HgZrH6 (R-3m)

HgZrH6 was derived from CdZrF6 (R-3m; itself made from BiF3 by substitution) by replacing F by H, then replacing Cd by Hg.

The geometry is from PBEsol (GPAW, 550 eV cutoff) under symmetry constraints.

Computing times, on virtual CPUs of a shared server
Method | k-points | One run
PBEsol (GPAW) | 12×12×12 | 3.4 min on 8 CPUs
LAK (VASP) | 12×12×12 | not given
One run is the wall time to compute the 8-atom cell from scratch, at fixed geometry with those k-points, plus any analysis of its bands, orbitals and charges, which differs between methods.

The cell's proportions changed by 25% as it relaxed. A machine-learned potential finds that this structure, once disturbed, distorts and gains at least 150 meV per atom. The density of states is a broadened average over interpolated bands, and can be 20% or more from the value at the Fermi level itself.

The crystal is trigonal (R-3m). Its primitive cell in POSCAR format:
HgZrH6
1.0
1.6062 2.782 0
-1.6062 2.782 0
0 -1.8547 7.351
H Zr Hg
6 1 1
Direct
0.4059 0.4059 0.2177
0.7866 0.7866 0.3599
0.1234 0.1234 0.3702
0.8766 0.8766 0.6298
0.2134 0.2134 0.6401
0.5941 0.5941 0.7823
0.5 0.5 0.5
0 0 0

In PBEsol it is unstable against its elements.

Method | Formation energy (eV/atom) | Volume per atom (Å³) | Density of states at E_F (states/eV per atom)
PBEsol | 0.054 | 8.21 | 0.20

It has no band gap in PBEsol, and the states at the Fermi level are mainly Hg s and H s. The machine-learned potential PET-OMAD-S has no result, as it relaxes the crystal to another structure.